Relaxed structures from a DFT study of interstitial Zn in Sb2Te3 (R-3m)

They can include metastable forms and reference structures, such as a clean host or a free molecule. Learned potentials proposed many of the starting structures, and made any amorphous part.

A periodic cell (Sb20Te30Zn, charge +2), relaxed in r2SCAN+rVV10:
51
Lattice="10.7161 -3.7122 0 -4.2864 2.4748 -10.3073 0 14.8487 0" pbc="T T T"
Te -4.272 2.487 -10.305
Te 4.326 2.581 -10.268
Te 2.139 6.194 -10.3
Te -0.03 9.86 -10.292
Te 2.114 13.622 -10.272
Sb 2.27 1.361 -8.482
Sb -2.158 8.453 -8.49
Sb 4.172 12.462 -8.501
Sb 6.396 8.643 -8.417
Sb -2.135 16.142 -8.421
Sb 6.438 1.207 -8.272
Sb 0.033 4.932 -8.323
Sb 2.116 8.641 -8.299
Sb 0.036 12.297 -8.33
Sb 4.301 5.023 -8.243
Te 4.254 0.014 -6.67
Te -2.195 11.073 -6.656
Te 6.417 11.154 -6.686
Te 0.014 14.873 -6.672
Te -2.145 3.707 -6.631
Te 2.146 3.728 -6.621
Te 6.427 3.726 -6.618
Te -0.045 7.412 -6.641
Te 4.278 7.489 -6.592
Te 2.138 11.145 -6.64
Zn -2.142 13.582 -5.871
Te 6.472 -1.206 -3.68
Te 4.312 2.45 -3.715
Te 0.004 2.466 -3.686
Te 8.597 2.462 -3.703
Te 2.187 6.168 -3.725
Te 6.433 6.171 -3.682
Te 0.005 9.88 -3.68
Te 4.297 9.888 -3.69
Te 2.155 13.566 -3.71
Te 8.575 9.939 -3.314
Sb 2.146 1.199 -2.072
Sb 0.057 5.003 -2.066
Sb 6.434 1.292 -1.983
Sb 4.3 4.918 -1.985
Sb 8.565 4.944 -1.986
Sb 2.114 8.663 -1.999
Sb 4.262 12.409 -2.044
Sb 8.559 -2.274 -1.887
Sb 6.296 8.596 -1.932
Sb 0.08 12.269 -1.828
Te 4.299 0.006 -0.019
Te 2.137 3.653 -0.013
Te -0.006 7.409 -0.018
Te 8.56 7.411 -0.004
Te 2.193 11.11 -0.01

A periodic cell (Sb20Te30Zn), relaxed in r2SCAN+rVV10:
51
Lattice="10.7161 -3.7122 0 -4.2864 2.4748 -10.3073 0 14.8487 0" pbc="T T T"
Te -0.004 2.499 -10.3
Te -0.023 9.867 -10.282
Te 2.154 13.659 -10.257
Sb 6.462 8.631 -8.521
Sb 4.252 4.877 -8.378
Sb -2.162 8.594 -8.359
Sb 0.039 12.41 -8.368
Sb 4.28 12.394 -8.369
Sb 6.422 1.214 -8.328
Sb 2.129 1.269 -8.253
Sb 0.006 4.956 -8.331
Sb 2.114 8.681 -8.346
Sb -2.121 16.125 -8.337
Te 6.369 3.689 -6.66
Te -0.038 7.446 -6.657
Te 4.342 7.433 -6.702
Te -2.192 11.134 -6.708
Te 6.417 11.108 -6.717
Te 2.103 11.179 -6.659
Te 4.255 0.019 -6.624
Te -2.164 3.754 -6.604
Te 2.113 3.772 -6.574
Te -0.029 14.867 -6.611
Zn 6.443 8.656 -5.16
Te 6.488 -1.211 -3.651
Te 0.032 2.417 -3.734
Te 4.308 2.433 -3.706
Te 8.608 2.451 -3.686
Te 2.17 6.166 -3.698
Te 0.044 9.857 -3.653
Te 2.182 13.585 -3.656
Te 6.443 6.215 -3.595
Te 4.339 9.894 -3.602
Te 8.519 9.893 -3.611
Sb 0.013 4.915 -2.052
Sb 2.14 1.226 -1.982
Sb 6.438 1.262 -1.981
Sb 4.262 4.911 -1.972
Sb 0.028 12.355 -1.964
Sb 4.308 12.436 -1.955
Sb 8.606 -2.399 -1.935
Sb 8.584 4.93 -1.947
Sb 2.106 8.626 -1.943
Sb 6.398 8.692 -1.791
Te -0.01 7.375 -0.053
Te 8.572 -0.001 -0.001
Te 2.15 3.682 -0.009
Te 6.413 3.731 -0.004
Te 8.575 7.422 -0.002
Te 2.168 11.17 -0.03
Te 0.018 14.831 -0.002

A periodic cell (Sb20Te30Zn, charge +1, atomic moments summing to 0.5 μB), relaxed in r2SCAN+rVV10:
51
Lattice="10.7161 -3.7122 0 -4.2864 2.4748 -10.3073 0 14.8487 0" pbc="T T T"
Te 0.008 2.497 -10.303
Te -0.023 9.887 -10.277
Te 2.156 13.644 -10.264
Sb 6.457 8.64 -8.522
Sb 4.271 4.883 -8.371
Sb 0.038 12.418 -8.357
Sb -2.107 16.114 -8.352
Sb 6.423 1.197 -8.323
Sb 2.144 1.266 -8.257
Sb 0.006 4.966 -8.33
Sb -2.171 8.581 -8.344
Sb 2.109 8.688 -8.344
Sb 4.274 12.387 -8.349
Te 6.381 3.688 -6.655
Te 4.33 7.438 -6.687
Te -2.2 11.149 -6.698
Te 6.423 11.113 -6.7
Te 4.261 0.015 -6.611
Te -2.155 3.737 -6.619
Te 2.124 3.756 -6.603
Te -0.041 7.453 -6.639
Te 2.107 11.168 -6.647
Te -0.021 14.875 -6.621
Zn 6.439 8.657 -5.157
Te 6.477 -1.21 -3.656
Te 0.023 2.428 -3.707
Te 4.301 2.451 -3.692
Te 8.6 2.457 -3.701
Te 2.165 6.159 -3.688
Te 0.036 9.867 -3.663
Te 2.186 13.576 -3.674
Te 6.436 6.209 -3.611
Te 4.348 9.883 -3.613
Te 8.528 9.886 -3.625
Sb -0.002 4.92 -2.052
Sb 2.143 1.214 -1.983
Sb 6.439 1.281 -1.986
Sb 4.251 4.921 -1.957
Sb 8.586 4.936 -1.965
Sb 2.107 8.617 -1.954
Sb 0.032 12.348 -1.966
Sb 4.317 12.451 -1.968
Sb 8.587 -2.406 -1.942
Sb 6.402 8.682 -1.789
Te 8.574 0 -0.002
Te 2.139 3.686 -0.008
Te 6.423 3.729 -0.002
Te -0.011 7.391 -0.048
Te 8.574 7.422 -0.002
Te 2.166 11.149 -0.034
Te 0.009 14.831 -0.002

A periodic cell (Sb20Te30Zn, charge +2), relaxed in r2SCAN+rVV10:
51
Lattice="10.7161 -3.7122 0 -4.2864 2.4748 -10.3073 0 14.8487 0" pbc="T T T"
Te 0.006 2.471 -10.303
Te -2.124 6.203 -10.282
Te 6.41 13.611 -10.285
Sb 2.179 1.23 -8.522
Sb 6.483 1.297 -8.357
Sb 4.342 4.963 -8.407
Sb 0.018 12.293 -8.4
Sb 0.008 4.944 -8.308
Sb 2.15 8.587 -8.344
Sb -2.124 8.676 -8.287
Sb 6.442 8.674 -8.328
Sb 4.244 12.278 -8.305
Sb -2.166 16.126 -8.333
Te 4.215 0.046 -6.675
Te 2.162 3.698 -6.682
Te 4.281 7.413 -6.652
Te 2.1 11.092 -6.658
Te 0.028 14.838 -6.688
Te -2.175 3.739 -6.622
Te 6.408 3.743 -6.649
Te -0.011 7.438 -6.612
Te -2.141 11.157 -6.647
Te 6.391 11.163 -6.625
Zn 2.094 1.17 -5.163
Te 6.467 -1.258 -3.692
Te 4.252 2.442 -3.668
Te 8.618 2.445 -3.688
Te 2.182 6.216 -3.68
Te 6.442 6.161 -3.69
Te 0.011 9.898 -3.677
Te 4.308 9.888 -3.701
Te 8.594 9.859 -3.689
Te 0.084 2.441 -3.633
Te 2.141 13.611 -3.617
Sb 8.55 -2.532 -1.986
Sb 6.467 1.211 -1.993
Sb 8.572 4.935 -1.991
Sb 0.059 5.045 -1.986
Sb 4.283 4.982 -1.989
Sb 6.424 8.64 -2.035
Sb 2.157 8.724 -1.989
Sb 4.323 12.37 -1.975
Sb -0.049 12.355 -1.932
Sb 2.12 1.232 -1.773
Te 8.596 -0.012 -0.042
Te 6.422 3.69 -0.015
Te 0.019 7.442 -0.01
Te 4.286 7.409 -0.017
Te 8.561 7.41 -0.001
Te 6.432 11.118 -0.047
Te 2.145 11.157 -0.008

A periodic cell (Sb38Te57Zn), relaxed in r2SCAN+rVV10:
96
Lattice="-4.2864 9.8991 -10.3073 -15.0026 3.7122 0 -4.2864 12.3739 10.3073" pbc="T T T"
Te -4.289 9.905 -10.277
Sb -17.166 12.37 -8.337
Sb -12.887 12.366 -8.34
Sb -8.593 12.384 -8.307
Te -15.004 11.139 -6.651
Te -17.15 14.848 -6.653
Te -12.859 14.856 -6.66
Te -8.592 14.896 -6.653
Te -4.268 7.407 -6.635
Te -10.73 11.144 -6.642
Te -6.422 11.158 -6.641
Te -10.723 6.166 -3.668
Te -6.415 6.181 -3.664
Te -17.149 9.9 -3.656
Te -12.877 9.919 -3.675
Te -8.566 9.914 -3.679
Te -4.272 9.903 -3.681
Te -10.724 13.635 -3.655
Te -6.421 13.644 -3.682
Te -15.039 13.651 -3.689
Te -17.134 17.354 -3.674
Te -8.578 17.348 -3.631
Te -12.883 17.391 -3.551
Sb -19.253 16.125 -2.057
Sb -8.551 4.936 -2.002
Sb -12.851 4.957 -1.966
Sb -4.263 4.961 -1.963
Sb -14.982 8.672 -1.972
Sb -10.712 8.669 -2.015
Sb -6.41 8.67 -1.988
Sb -17.14 12.378 -1.978
Sb -12.872 12.407 -2.003
Sb -8.56 12.375 -1.981
Sb -6.429 16.102 -1.958
Sb -15.046 16.049 -1.928
Sb -10.681 16.089 -1.944
Sb -17.19 19.817 -1.934
Sb -8.539 19.825 -1.934
Sb -12.858 19.779 -1.689
Te -8.585 7.383 -0.065
Te -10.76 11.162 -0.076
Te -10.713 3.711 -0.009
Te -6.431 3.712 0
Te -2.149 3.717 0.006
Te -12.857 7.422 -0.032
Te -4.287 7.431 -0.023
Te -15.011 11.143 -0.015
Te -6.416 11.147 -0.043
Te -17.17 14.846 0.009
Te -12.87 14.849 -0.004
Te -8.562 14.845 0.002
Te -19.264 18.565 -0.006
Te -15.018 18.552 0.041
Te -21.422 22.269 0.018
Te -17.146 22.27 0.024
Te -10.669 18.535 0.078
Te -12.845 22.315 0.064
Sb -8.572 9.919 1.692
Sb -12.89 9.872 1.937
Sb -4.246 9.886 1.933
Sb -10.753 13.608 1.945
Sb -6.389 13.647 1.927
Sb -15.014 6.184 1.961
Sb -10.734 6.162 1.953
Sb -6.46 6.164 1.954
Sb -17.161 9.894 1.952
Sb -15 13.596 1.962
Sb -12.874 17.326 1.976
Sb -8.56 17.289 2.004
Sb -19.295 21.031 1.975
Sb -15.024 21.03 1.988
Sb -10.719 21.032 2.012
Sb -17.178 17.287 2.06
Te -15.021 8.673 3.644
Te -10.702 8.675 3.554
Te -6.526 8.719 3.59
Te -12.849 12.35 3.637
Te -8.551 12.309 3.552
Te -17.15 12.37 3.634
Te -6.393 16.044 3.686
Te -19.301 16.058 3.676
Te -15.003 16.054 3.682
Te -10.713 16.061 3.65
Te -17.161 19.796 3.68
Te -12.865 19.789 3.675
Zn -8.565 9.9 5.16
Te -19.29 18.566 6.65
Te -15.001 11.144 6.67
Te -10.618 11.081 6.721
Te -17.129 14.837 6.663
Te -12.841 14.798 6.652
Te -8.572 14.844 6.662
Te -6.44 11.127 6.759
Sb -14.986 13.618 8.354
Sb -10.683 13.635 8.354
Sb -6.411 13.642 8.356

A periodic cell (Sb38Te57Zn, charge +1, atomic moments summing to 0.5 μB), relaxed in r2SCAN+rVV10:
96
Lattice="-4.2864 9.8991 -10.3073 -15.0026 3.7122 0 -4.2864 12.3739 10.3073" pbc="T T T"
Te -4.292 9.902 -10.287
Sb -17.166 12.368 -8.342
Sb -12.879 12.356 -8.339
Sb -8.581 12.387 -8.298
Te -15.006 11.135 -6.657
Te -17.137 14.844 -6.666
Te -12.861 14.839 -6.667
Te -8.584 14.877 -6.658
Te -4.276 7.411 -6.642
Te -10.722 11.141 -6.639
Te -6.414 11.154 -6.643
Te -10.733 6.171 -3.666
Te -6.427 6.183 -3.668
Te -17.147 9.904 -3.651
Te -12.872 9.915 -3.669
Te -8.574 9.904 -3.68
Te -4.276 9.902 -3.674
Te -15.023 13.643 -3.661
Te -6.424 13.634 -3.675
Te -17.143 17.335 -3.67
Te -10.72 13.636 -3.65
Te -8.567 17.332 -3.632
Te -12.867 17.379 -3.578
Sb -8.567 4.935 -2.01
Sb -12.861 4.953 -1.962
Sb -4.271 4.972 -1.966
Sb -14.983 8.673 -1.968
Sb -10.72 8.664 -2.013
Sb -6.419 8.665 -2.002
Sb -17.147 12.378 -1.973
Sb -12.87 12.406 -2.003
Sb -8.561 12.383 -1.999
Sb -19.265 16.111 -2.028
Sb -6.424 16.096 -1.962
Sb -15.037 16.084 -1.938
Sb -10.665 16.098 -1.931
Sb -17.168 19.796 -1.938
Sb -8.543 19.801 -1.932
Sb -12.853 19.8 -1.714
Te -8.581 7.394 -0.053
Te -10.745 11.153 -0.059
Te -10.715 3.71 -0.001
Te -6.432 3.711 -0.002
Te -2.147 3.716 -0.001
Te -12.856 7.426 -0.021
Te -4.291 7.438 -0.012
Te -15.003 11.141 -0.001
Te -6.412 11.146 -0.041
Te -8.566 14.844 -0.006
Te -17.161 14.855 0.005
Te -12.866 14.853 0.005
Te -19.272 18.558 -0.002
Te -15.02 18.551 0.04
Te -21.431 22.269 0.004
Te -17.143 22.264 0.012
Te -10.69 18.55 0.056
Te -12.856 22.306 0.052
Sb -8.582 9.9 1.715
Sb -10.719 6.146 1.939
Sb -6.466 6.152 1.939
Sb -12.886 9.896 1.933
Sb -4.263 9.906 1.935
Sb -10.768 13.6 1.934
Sb -6.398 13.612 1.938
Sb -15.003 6.186 1.959
Sb -17.158 9.907 1.958
Sb -15.004 13.602 1.964
Sb -17.168 17.302 2.027
Sb -12.872 17.318 1.996
Sb -8.565 17.293 2.002
Sb -19.286 21.034 1.971
Sb -15.017 21.034 2.002
Sb -10.713 21.037 2.011
Te -15.005 8.677 3.634
Te -10.677 8.679 3.587
Te -6.496 8.692 3.594
Te -8.566 12.318 3.578
Te -17.152 12.377 3.64
Te -12.863 12.365 3.638
Te -10.716 16.062 3.647
Te -19.292 16.075 3.667
Te -15.007 16.065 3.675
Te -6.41 16.057 3.657
Te -17.16 19.796 3.674
Te -12.859 19.796 3.677
Zn -8.564 9.898 5.159
Te -14.996 11.135 6.663
Te -10.65 11.11 6.71
Te -6.466 11.123 6.726
Te -17.144 14.836 6.671
Te -12.848 14.818 6.657
Te -8.572 14.86 6.668
Te -19.299 18.568 6.665
Sb -14.99 13.605 8.347
Sb -10.68 13.645 8.364
Sb -6.427 13.657 8.372

A periodic cell (Sb38Te57Zn, charge +2), relaxed in r2SCAN+rVV10:
96
Lattice="-4.2864 9.8991 -10.3073 -15.0026 3.7122 0 -4.2864 12.3739 10.3073" pbc="T T T"
Te -19.278 13.621 -10.277
Sb -12.889 12.338 -8.33
Sb -17.14 12.367 -8.326
Sb -8.547 12.358 -8.297
Te -12.857 14.824 -6.681
Te -8.606 14.852 -6.659
Te -4.279 7.422 -6.623
Te -15.004 11.119 -6.613
Te -10.71 11.139 -6.623
Te -6.412 11.135 -6.612
Te -17.147 14.845 -6.637
Te -10.731 6.171 -3.695
Te -6.441 6.174 -3.716
Te -17.152 9.897 -3.694
Te -12.875 9.909 -3.699
Te -8.59 9.896 -3.707
Te -4.3 9.893 -3.703
Te -15.016 13.616 -3.72
Te -10.739 13.624 -3.708
Te -6.446 13.603 -3.72
Te -17.171 17.338 -3.735
Te -12.864 17.338 -3.695
Te -8.568 17.339 -3.668
Sb -15.072 16.108 -2.102
Sb -8.586 4.924 -2.03
Sb -12.867 4.953 -1.967
Sb -4.301 4.957 -2.035
Sb -14.992 8.687 -1.965
Sb -10.735 8.654 -2.021
Sb -6.447 8.659 -2.013
Sb -17.162 12.364 -2.004
Sb -12.887 12.382 -2.016
Sb -8.597 12.376 -2.019
Sb -19.333 16.07 -2.002
Sb -10.714 16.1 -2.016
Sb -6.429 16.069 -2.023
Sb -17.181 19.817 -2.009
Sb -12.888 19.763 -1.91
Sb -8.418 19.725 -1.815
Te -6.443 11.138 -0.051
Te -10.713 3.698 -0.012
Te -6.433 3.665 -0.006
Te -2.149 3.783 0.026
Te -12.867 7.434 -0.011
Te -8.592 7.41 -0.035
Te -4.288 7.421 -0.025
Te -10.744 11.137 -0.033
Te -15.02 11.157 -0.009
Te -17.154 14.858 -0.03
Te -12.912 14.88 -0.006
Te -8.58 14.859 -0.032
Te -19.287 18.561 -0.02
Te -15.026 18.553 0.016
Te -10.724 18.552 0.013
Te -21.37 22.236 0.011
Te -17.138 22.252 -0.014
Te -12.869 22.274 0.013
Sb -6.45 6.003 1.78
Sb -10.882 13.692 1.764
Sb -17.043 17.37 1.832
Sb -8.647 9.857 1.859
Sb -4.28 9.877 1.859
Sb -6.448 13.654 1.879
Sb -14.997 6.199 1.984
Sb -10.73 6.168 1.957
Sb -17.157 9.947 2.03
Sb -12.898 9.912 1.963
Sb -15.036 13.622 1.984
Sb -8.569 17.324 1.989
Sb -12.848 17.359 2.019
Sb -19.236 21 2.025
Sb -10.702 21.036 1.989
Sb -14.982 21.07 1.984
Te -6.448 8.62 3.591
Te -10.728 8.663 3.629
Te -12.871 12.41 3.629
Te -8.612 12.391 3.594
Te -19.303 16.082 3.627
Te -10.725 16.074 3.637
Te -15.008 8.681 3.692
Te -17.183 12.403 3.678
Te -15.024 16.107 3.662
Te -6.429 16.07 3.66
Te -17.121 19.776 3.671
Te -12.857 19.82 3.7
Zn -6.486 11.1 4.422
Te -15 11.142 6.6
Te -10.71 11.109 6.608
Te -12.854 14.834 6.597
Te -8.557 14.843 6.634
Te -17.15 14.836 6.655
Te -19.304 18.573 6.656
Te -6.394 11.167 6.978
Sb -10.711 13.54 8.269
Sb -14.982 13.618 8.326
Sb -6.42 13.794 8.477

A periodic cell (Sb20Te30Zn, charge +2), relaxed in r2SCAN+rVV10:
51
Lattice="10.7161 -3.7122 0 -4.2864 2.4748 -10.3073 0 14.8487 0" pbc="T T T"
Te -4.258 2.532 -10.306
Te 4.299 2.535 -10.304
Te 2.156 6.295 -10.297
Te -0.013 9.952 -10.302
Sb 4.196 12.517 -8.49
Sb 6.423 8.519 -8.42
Sb -1.995 16.218 -8.409
Sb 2.164 1.284 -8.329
Sb 6.435 1.3 -8.335
Sb -0.023 5.04 -8.334
Sb -2.171 8.676 -8.331
Sb 0.02 12.412 -8.267
Sb 4.219 4.946 -8.239
Sb 2.114 8.752 -8.248
Te 6.453 11.146 -7.021
Te 4.285 0.063 -6.654
Te -2.149 3.776 -6.641
Te 2.093 3.767 -6.596
Te 6.409 3.78 -6.611
Te -0.029 7.496 -6.602
Te 4.272 7.489 -6.623
Te -2.191 11.162 -6.627
Te 2.121 11.225 -6.609
Te 0.007 14.908 -6.62
Zn 6.424 11.204 -4.457
Te 0.012 2.454 -3.714
Te 4.337 2.541 -3.672
Te 8.578 2.51 -3.708
Te 2.146 6.21 -3.694
Te 6.431 6.233 -3.688
Te 0.032 9.923 -3.657
Te 2.151 13.657 -3.67
Te 6.476 -1.133 -3.644
Te 4.265 9.923 -3.628
Te 8.585 9.92 -3.637
Sb -0.021 4.948 -2.078
Sb 8.56 5.035 -2.053
Sb 2.164 1.317 -2.013
Sb 4.249 5.026 -1.978
Sb 4.248 12.498 -1.989
Sb 8.59 -2.395 -1.908
Sb 6.408 8.669 -1.905
Sb 6.431 1.523 -1.836
Sb 1.993 8.598 -1.84
Sb 0.095 12.338 -1.813
Te 2.167 11.178 -0.06
Te 4.33 0.091 -0.031
Te 10.668 3.646 -0.045
Te 2.15 3.758 -0.008
Te 8.551 7.453 -0.018
Te 6.378 11.206 -0.01

A periodic cell (Sb38Te57Zn, charge +2), relaxed in r2SCAN+rVV10:
96
Lattice="-4.2864 9.8991 -10.3073 -15.0026 3.7122 0 -4.2864 12.3739 10.3073" pbc="T T T"
Sb -8.61 12.187 -8.48
Sb -12.874 12.367 -8.353
Sb -17.147 12.395 -8.3
Te -10.712 11.123 -6.681
Te -6.453 11.136 -6.673
Te -12.866 14.862 -6.684
Te -4.274 7.433 -6.631
Te -14.997 11.155 -6.642
Te -17.157 14.865 -6.635
Zn -8.526 14.881 -4.416
Te -10.721 6.221 -3.666
Te -6.44 6.195 -3.658
Te -17.151 9.889 -3.67
Te -12.825 17.304 -3.661
Te -12.893 9.93 -3.644
Te -8.569 9.92 -3.631
Te -4.275 9.919 -3.618
Te -14.998 13.599 -3.635
Te -10.706 13.614 -3.618
Te -6.391 13.607 -3.573
Te -17.134 17.304 -3.607
Te -8.555 17.366 -3.581
Sb -12.816 5.006 -1.965
Sb -8.565 4.971 -1.975
Sb -4.293 4.966 -1.975
Sb -15.02 8.635 -1.97
Sb -10.76 8.717 -2.011
Sb -6.418 8.67 -1.977
Sb -17.156 12.354 -2.004
Sb -14.964 16.095 -1.977
Sb -17.105 19.809 -1.962
Sb -12.844 19.768 -2.02
Sb -8.553 12.339 -1.876
Sb -10.716 16.114 -1.876
Sb -6.349 16.143 -1.86
Sb -12.973 12.329 -1.825
Sb -19.122 16.027 -1.776
Sb -8.548 20.005 -1.793
Te -10.719 3.732 0.009
Te -6.447 3.709 -0.034
Te -2.143 3.73 -0.007
Te -15.007 3.769 0.004
Te -4.284 7.433 -0.005
Te -12.872 7.452 0.007
Te -8.639 7.473 -0.02
Te -14.992 11.145 -0.002
Te -10.725 11.146 0.012
Te -6.426 11.13 0.021
Te -17.097 14.825 0.001
Te -12.852 14.848 0.015
Te -8.566 14.854 0.041
Te -19.265 18.57 0.027
Te -14.997 18.552 -0.001
Te -10.719 18.564 0.011
Te -12.861 22.205 -0.03
Te -21.422 22.298 0.031
Te -17.145 22.276 0.005
Sb -6.601 6.253 1.813
Sb -17.134 9.931 1.911
Sb -10.751 6.176 1.965
Sb -15.025 6.254 2.022
Sb -12.839 9.878 1.993
Sb -8.587 9.917 2.001
Sb -4.302 9.885 1.997
Sb -10.691 13.631 1.977
Sb -6.428 13.613 1.991
Sb -17.138 17.316 2.001
Sb -12.861 17.336 1.975
Sb -8.575 17.317 1.989
Sb -19.295 21.045 2
Sb -15.036 21.007 1.954
Sb -10.716 21.016 2.01
Sb -14.955 13.591 2.066
Te -4.346 4.912 3.325
Te -6.438 8.661 3.636
Te -14.999 8.686 3.671
Te -10.719 8.663 3.671
Te -17.142 12.376 3.66
Te -12.841 12.363 3.684
Te -8.563 12.392 3.674
Te -19.277 16.079 3.667
Te -14.993 16.085 3.677
Te -10.716 16.096 3.664
Te -6.422 16.092 3.671
Te -17.143 19.793 3.666
Te -12.86 19.8 3.658
Te -10.717 11.13 6.636
Te -8.594 14.864 6.64
Te -14.998 11.151 6.694
Te -6.408 11.165 6.687
Te -17.156 14.892 6.708
Te -12.864 14.863 6.658
Te -19.297 18.569 6.655
Sb -10.716 13.614 8.327
Sb -6.453 13.653 8.318
Sb -14.984 13.644 8.352

A periodic cell (Sb20Te30Zn, charge +2), relaxed in r2SCAN+rVV10:
51
Lattice="10.7161 -3.7122 0 -4.2864 2.4748 -10.3073 0 14.8487 0" pbc="T T T"
Te 4.304 2.462 -10.289
Te -2.126 6.166 -10.265
Te 2.133 13.577 -10.303
Te -2.154 13.683 -10.265
Te 6.356 6.146 -10.222
Te 0.06 9.852 -10.231
Sb 4.293 12.368 -8.364
Sb 2.153 1.157 -8.346
Sb 6.441 1.196 -8.329
Sb -0.001 4.906 -8.339
Sb 4.286 4.856 -8.176
Sb -2.127 8.573 -8.223
Sb 2.194 8.634 -8.212
Sb 6.409 8.669 -8.216
Sb 0.047 12.374 -8.221
Sb -2.129 16.1 -8.216
Te 4.287 -0.034 -6.641
Te 2.107 3.62 -6.619
Te -2.148 3.729 -6.598
Te -0.003 7.394 -6.584
Te -2.192 11.157 -6.571
Te 2.151 11.17 -6.585
Te 6.411 11.191 -6.587
Te 0.003 14.854 -6.578
Te 6.415 3.659 -6.55
Te 4.287 7.415 -6.53
Te 2.179 5.928 -3.924
Te -0.11 9.914 -3.93
Te 4.433 9.912 -3.915
Te 6.453 -1.248 -3.657
Te 6.459 6.124 -3.67
Te 8.589 9.885 -3.67
Te 2.156 13.621 -3.661
Te 0.002 2.443 -3.629
Te 4.316 2.432 -3.637
Te 8.588 2.415 -3.646
Sb 2.157 8.578 -2.937
Sb -0.024 4.907 -1.958
Sb 8.565 4.913 -1.968
Sb 6.481 8.61 -1.966
Sb -0.01 12.391 -1.979
Sb 4.291 12.394 -2.001
Sb 8.558 -2.485 -1.922
Sb 2.145 1.227 -1.94
Sb 6.426 1.212 -1.922
Sb 4.34 4.874 -1.939
Zn 2.142 8.649 -0.348
Te 4.296 -0.052 -0.003
Te 6.446 3.711 -0.007
Te 8.556 7.41 -0.039
Te 0.01 14.806 -0.001

A periodic cell (Sb20Te30Zn), relaxed in r2SCAN+rVV10:
51
Lattice="10.7161 -3.7122 0 -4.2864 2.4748 -10.3073 0 14.8487 0" pbc="T T T"
Te -4.275 2.478 -10.306
Te -2.137 6.194 -10.303
Te 6.411 6.228 -10.305
Te 0.055 2.558 -9.943
Sb 4.254 4.93 -8.384
Sb 2.13 8.602 -8.4
Sb -0.028 12.421 -8.393
Sb 6.397 1.218 -8.298
Sb 2.124 1.277 -8.256
Sb -2.175 8.747 -8.291
Sb 6.41 8.721 -8.321
Sb 4.245 12.374 -8.282
Sb -2.114 16.157 -8.323
Sb -0.04 4.987 -8.215
Te 6.396 3.752 -6.668
Te 4.251 7.398 -6.689
Te 2.098 11.038 -6.713
Te 4.329 -0.001 -6.565
Te 2.131 3.764 -6.567
Te -0.026 7.582 -6.576
Te 6.365 11.139 -6.599
Te -2.168 11.195 -6.623
Te -0.038 14.865 -6.618
Te -2.192 3.792 -6.55
Te 2.083 13.185 -4.108
Te 4.486 2.61 -3.953
Te 6.514 -1.408 -3.883
Te -0.056 2.549 -3.654
Te 8.617 2.515 -3.717
Te 2.117 6.224 -3.672
Te 6.428 6.199 -3.663
Te 4.328 9.754 -3.701
Te 8.574 9.838 -3.719
Te -0.028 9.893 -3.644
Sb 3.286 0.437 -2.488
Sb 6.465 1.246 -2.166
Sb 4.312 12.278 -2.24
Sb 8.531 -2.474 -2.088
Sb -0.063 5.027 -1.96
Sb 4.239 4.983 -1.996
Sb -0.022 12.37 -2.018
Sb 8.516 4.989 -1.943
Sb 2.098 8.686 -1.922
Sb 6.437 8.665 -1.926
Zn 1.282 1.762 -1.539
Te 6.378 3.63 -0.08
Te 8.526 -0.022 -0.041
Te 4.265 7.4 -0.034
Te 8.593 7.438 -0.019
Te 2.157 11.201 -0.017
Te 6.387 11.178 -0.036

A periodic cell (Sb20Te30Zn), relaxed in r2SCAN+rVV10:
51
Lattice="10.7161 -3.7122 0 -4.2864 2.4748 -10.3073 0 14.8487 0" pbc="T T T"
Te 2.118 6.131 -10.265
Te 4.337 9.772 -10.259
Te 6.455 -1.176 -10.175
Te -0.039 2.403 -10.174
Te 4.251 2.426 -10.201
Te -2.214 6.196 -10.18
Te 6.363 6.176 -10.244
Te -0.011 9.844 -10.242
Te -2.155 13.584 -10.181
Te 2.134 13.563 -10.246
Sb 0.015 4.87 -8.351
Sb 2.121 8.589 -8.378
Sb -2.275 8.675 -8.37
Sb 4.32 12.296 -8.378
Sb 4.227 4.935 -8.262
Sb 6.308 8.664 -8.342
Sb 0.009 12.312 -8.283
Sb 2.155 1.183 -8.169
Sb 6.406 1.208 -8.157
Sb -2.169 16.05 -8.184
Te 2.205 11.095 -6.74
Te -0.035 7.437 -6.586
Te 4.21 7.426 -6.597
Te 6.352 11.087 -6.559
Te 4.253 -0.077 -6.52
Te -2.172 3.668 -6.532
Te 2.08 3.693 -6.548
Te 6.346 3.742 -6.534
Te -2.141 11.093 -6.529
Te -0.027 14.769 -6.524
Zn -1.113 9.189 -4.868
Te 8.443 2.16 -3.71
Te 6.197 6.126 -3.724
Te 0.875 10.463 -3.725
Te 6.409 -1.324 -3.565
Te 0.022 2.431 -3.586
Te 4.291 2.398 -3.621
Te 2.088 6.146 -3.615
Te 8.6 9.856 -3.566
Te 4.378 9.794 -3.543
Te 2.157 13.724 -3.479
Sb 8.456 4.795 -2.616
Sb 8.576 -2.489 -1.863
Sb 2.184 1.302 -1.868
Sb -0.048 4.9 -1.871
Sb 4.183 4.902 -1.926
Sb 6.442 8.63 -1.907
Sb 4.261 12.337 -1.859
Sb 6.38 1.136 -1.822
Sb 2.153 8.63 -1.846
Sb 0.036 12.503 -1.763
